Trigonal BaIr2Cu from first principles

This crystal was derived from BaIr2Ni (R3m) by replacing Ni by Cu.

The geometry is from r2SCAN (our DFT code, 500 eV cutoff) under symmetry constraints. Values from the hybrid HSE06 (our DFT code), PBEsol (our DFT code) and the machine-learned potential MACE-MPA-0 follow a separate relaxation.

Computing times, on virtual CPUs of a shared AMD EPYC server
Method | k-points | One run
r2SCAN (our DFT code) | 10×10×10 | 87 s on 1 CPU
PBEsol (our DFT code) | 10×10×10 | 64 s on 1 CPU
MVS (VASP) | 10×10×10 | not given
r2SCAN+rVV10 (our DFT code) | 10×10×10 | 2.1 min on 2 CPUs
HSE06 (our DFT code) | 8×8×8 | 65 s on 6 CPUs
HISS (our DFT code) | 8×8×8 | 76 s on 6 CPUs
MACE-MPA-0 | n/a | under 1 s on 1 CPU
One run is the wall time to compute the 4-atom cell from scratch, at fixed geometry with those k-points, plus any analysis of its bands, orbitals and charges, which differs between methods.

The Fermi velocity is from interpolated bands, which at times puts it 10 to 20% too low. HSE06 tends to make a metal's bands too wide and its moments too large, so a GGA is often nearer to measurement. The density of states is a broadened average over interpolated bands, and can be 20% or more from the value at the Fermi level itself.

Property | Method and value
Formation energy (eV/atom) | r2SCAN gives −0.206, HSE06 gives −0.131, PBEsol gives −0.086, MACE-MPA-0 gives −0.146
Volume per atom (Å³) | r2SCAN gives 22.74, HSE06 gives 22.54, PBEsol gives 22.17, MACE-MPA-0 gives 23.54
Bulk modulus (GPa) | PBEsol gives 100, MACE-MPA-0 gives 85
Density of states at E_F (states/eV per atom) | r2SCAN gives 1.02, HSE06 gives 0.74, PBEsol gives 1.05
Shear modulus (GPa) | PBEsol gives 39, MACE-MPA-0 gives 31
Highest phonon at Γ (cm⁻¹) | r2SCAN gives 222, PBEsol gives 225, MACE-MPA-0 gives 192
Mean Fermi velocity (10⁵ m/s) | r2SCAN gives 2.5, HSE06 gives 3.2, PBEsol gives 2.5

It has no band gap in r2SCAN, and the states at the Fermi level are mainly Ir d. It has none in HSE06 or HISS either.

At 0 K, r2SCAN finds no imaginary vibration at the zone centre.

The crystal is trigonal (R3m). Its primitive cell in POSCAR format:
BaIr2Cu
1.0
-4.3599 0 0
2.1799 -3.7758 0
2.1799 1.2586 5.5251
Cu Ba Ir
1 1 2
Direct
0.633 0.8165 0.4495
0.9999 0 0.9999
0.0195 0.5098 0.5293
0.3711 0.1856 0.5567